Relaxed structures: Pb3SeTe2

In Pb3SeTe2, every Pb atom was replaced by Zn, Cd, Sn or Eu. Each began in the structure of Pb3SeTe2, and the atoms and the lattice relaxed within its symmetry.

Cd3SeTe2 (P-3m1), unstable to distortion according to a learned potential, relaxed in PBE (VASP):
{"group": "P-3m1", "cell": {"a": 4.226, "c": 10.514}, "sites": [["Cd", "1b", 0, 0, 0.5], ["Cd", "2d", "1/3", "2/3", 0.152], ["Se", "1a", 0, 0, 0], ["Te", "2d", "1/3", "2/3", 0.6729]]}

Sn3SeTe2 (P-3m1), relaxed in PBE (VASP):
{"group": "P-3m1", "cell": {"a": 4.453, "c": 10.874}, "sites": [["Se", "1a", 0, 0, 0], ["Sn", "1b", 0, 0, 0.5], ["Sn", "2d", "1/3", "2/3", 0.152], ["Te", "2d", "1/3", "2/3", 0.6737]]}

Sn3SeTe2 (P-3m1), held on the lattice of Pb3SeTe2, relaxed in PBE (VASP):
{"group": "P-3m1", "cell": {"a": 4.562, "c": 11.169}, "sites": [["Se", "1a", 0, 0, 0], ["Sn", "1b", 0, 0, 0.5], ["Sn", "2d", "1/3", "2/3", 0.1527], ["Te", "2d", "1/3", "2/3", 0.6732]]}
